Relaxed structures: NbMo3Se4Te4

The amount of I in NbMo3Se4Te4 was varied, by putting it in place of one Te atom (site 2 of 4) in cells of 48 and 12 atoms. In each cell the atoms and the lattice relaxed.

NbMo3Se4Te4 (P3m1), relaxed in rev-vdW-DF2 (VASP):
{"group": "P3m1", "cell": {"a": 3.452, "c": 26.95}, "sites": [["Mo", "1a", 0, 0, 0.6281], ["Mo", "1b", "1/3", "2/3", 0.3781], ["Mo", "1b", "1/3", "2/3", 0.8627], ["Nb", "1a", 0, 0, 0.1316], ["Se", "1a", 0, 0, 0.8031], ["Se", "1b", "1/3", "2/3", 0.1927], ["Se", "1b", "1/3", "2/3", 0.5677], ["Se", "1b", "1/3", "2/3", 0.6885], ["Te", "1a", 0, 0, 0.3096], ["Te", "1a", 0, 0, 0.4467], ["Te", "1a", 0, 0, 0.9319], ["Te", "1b", "1/3", "2/3", 0.0591]]}

I substituting for Te (site 2 of 4) in NbMo3Se4Te4 (P3m1), 6.25% I, relaxed in r2SCAN+rVV10 (our DFT code):
{"group": "P3m1", "cell": {"a": 6.918, "c": 27.174}, "sites": [["I", "1a", 0, 0, 0.0631], ["Mo", "1a", 0, 0, 0.3784], ["Mo", "1a", 0, 0, 0.8622], ["Mo", "1b", "1/3", "2/3", 0.6279], ["Mo", "3d", 0.0001, 0.5, 0.8624], ["Mo", "3d", 0.3333, 0.1667, 0.6279], ["Mo", "3d", 0.5002, 0.0003, 0.3784], ["Nb", "1b", "1/3", "2/3", 0.1315], ["Nb", "3d", 0.3522, 0.1761, 0.1323], ["Se", "1a", 0, 0, 0.189], ["Se", "1a", 0, 0, 0.5687], ["Se", "1a", 0, 0, 0.6871], ["Se", "1b", "1/3", "2/3", 0.8039], ["Se", "3d", 0, 0.5, 0.6871], ["Se", "3d", 0.0029, 0.5015, 0.1929], ["Se", "3d", 0.3336, 0.1668, 0.8038], ["Se", "3d", 0.5, 0, 0.5687], ["Te", "1b", "1/3", "2/3", 0.3114], ["Te", "1b", "1/3", "2/3", 0.4455], ["Te", "1b", "1/3", "2/3", 0.9301], ["Te", "3d", 0.3329, 0.1665, 0.93], ["Te", "3d", 0.3331, 0.1665, 0.3112], ["Te", "3d", 0.3333, 0.1667, 0.4456], ["Te", "3d", 0.5, 0.0001, 0.06]]}

I substituting for Te (site 2 of 4) in NbMo3Se4Te4 (P3m1), 6.25% I, relaxed in rVV10 (our DFT code):
{"group": "P3m1", "cell": {"a": 7.024, "c": 27.271}, "sites": [["I", "1a", 0, 0, 0.0621], ["Mo", "1a", 0, 0, 0.3789], ["Mo", "1a", 0, 0, 0.8617], ["Mo", "1b", "1/3", "2/3", 0.6281], ["Mo", "3d", 0.0001, 0.5, 0.862], ["Mo", "3d", 0.3333, 0.1667, 0.6281], ["Mo", "3d", 0.5002, 0.0005, 0.3789], ["Nb", "1b", "1/3", "2/3", 0.1312], ["Nb", "3d", 0.353, 0.1765, 0.1321], ["Se", "1a", 0, 0, 0.1893], ["Se", "1a", 0, 0, 0.568], ["Se", "1a", 0, 0, 0.6881], ["Se", "1b", "1/3", "2/3", 0.8026], ["Se", "3d", 0, 0.5, 0.568], ["Se", "3d", 0, 0.5, 0.6881], ["Se", "3d", 0.003, 0.5015, 0.1935], ["Se", "3d", 0.3336, 0.1668, 0.8026], ["Te", "1b", "1/3", "2/3", 0.311], ["Te", "1b", "1/3", "2/3", 0.4469], ["Te", "1b", "1/3", "2/3", 0.9306], ["Te", "3d", 0.3329, 0.1664, 0.9305], ["Te", "3d", 0.333, 0.1665, 0.3108], ["Te", "3d", 0.3333, 0.1667, 0.4471], ["Te", "3d", 0.5, 0, 0.0588]]}

I substituting for Te (site 2 of 4) in NbMo3Se4Te4 (P3m1), 25% I, relaxed in r2SCAN+rVV10 (our DFT code):
12
Lattice="3.4527 0 0 -1.7264 -2.9901 0 0 0 -27.3591" pbc="T T T"
Te 0 0 -25.407
Mo 0 -1.993 -23.572
Se 0 0 -21.976
Se 0 -1.993 -18.794
Mo 0 0 -17.185
Se 0 -1.993 -15.572
Te 0 0 -12.229
Mo 0 -1.993 -10.402
Te 0 0 -8.573
Se 0 -1.993 -5.243
Nb 0 0 -3.587
I 0 -1.993 -1.613

I substituting for Te (site 2 of 4) in NbMo3Se4Te4 (P3m1), 25% I, relaxed in rVV10 (our DFT code):
12
Lattice="3.5062 0 0 -1.7531 -3.0365 0 0 0 -27.4297" pbc="T T T"
Te 0 0 -25.492
Mo 0 -2.024 -23.625
Se 0 0 -22.001
Se 0 -2.024 -18.868
Mo 0 0 -17.231
Se 0 -2.024 -15.589
Te 0 0 -12.289
Mo 0 -2.024 -10.431
Te 0 0 -8.571
Se 0 -2.024 -5.284
Nb 0 0 -3.603
I 0 -2.024 -1.595

I substituting for Te (site 2 of 4) in NbMo3Se4Te4 (P3m1), 25% I, relaxed in rev-vdW-DF2 (VASP):
12
Lattice="3.4472 0 0 -1.7236 -2.9854 0 0 0 -27.176" pbc="T T T"
Te 0 0 -25.279
Mo 0 -1.99 -23.421
Se 0 0 -21.805
Se 0 -1.99 -18.69
Mo 0 0 -17.062
Se 0 -1.99 -15.43
Te 0 0 -12.174
Mo 0 -1.99 -10.327
Te 0 0 -8.477
Se 0 -1.99 -5.239
Nb 0 0 -3.564
I 0 -1.99 -1.586
